Trigonal Ta2NbVC3 from first principles

The starting structure is that of Nb4C3 (R-3m), with 1/2 of the Nb replaced by Ta and 1/4 of the Nb replaced by V in one ordered arrangement.

VASP relaxed the cell in PBEsol, with PBE PAW potentials (C, V_sv, Nb_sv, Ta_pv), a 520 eV cutoff, Gaussian smearing of 0.1 eV. A copy was also relaxed with the machine-learned potential MACE-MPA-0.

Computing times, on virtual CPUs of a shared server
Method | k-points | One run
PBEsol (VASP) | 15×15×15 | 2.6 min on 6 CPUs
MACE-MPA-0 | n/a | under 1 s on 1 CPU
One run is the wall time to compute the 7-atom cell from scratch, at fixed geometry with those k-points, plus any analysis of its bands, orbitals and charges, which differs between methods.

A machine-learned potential finds that this structure, once disturbed, distorts and gains at least 20 meV per atom. The density of states is a broadened average over interpolated bands, and can be 20% or more from the value at the Fermi level itself. The formation energy's elemental references include diamond-cubic C. The k-mesh alone can make changes of about 3% in the density of states, so its trend here is hardly resolved.

data_Ta2NbVC3
_symmetry_space_group_name_H-M 'R3m'
_symmetry_Int_Tables_number 160
_cell_length_a 3.079
_cell_length_b 3.079
_cell_length_c 29.632
_cell_angle_alpha 90
_cell_angle_beta 90
_cell_angle_gamma 120
loop_
_atom_site_label
_atom_site_fract_x
_atom_site_fract_y
_atom_site_fract_z
C1 0 0 0.2429
C2 0 0 0.9994
C3 0 0 0.7542
V1 0 0 0.8766
Nb1 0 0 0.1286
Ta1 0 0 0.3777
Ta2 0 0 0.6207

Property | Method and value
Formation energy (eV/atom) | PBEsol gives −0.621, MACE-MPA-0 gives −0.578
Volume per atom (Å³) | PBEsol gives 11.58, MACE-MPA-0 gives 11.76
Density of states at E_F (states/eV per atom) | PBEsol gives 0.44

It has no band gap in PBEsol, and the states at the Fermi level are mainly V d and Nb d.

At 0 K, MACE-MPA-0 finds almost no stiffness against one strain.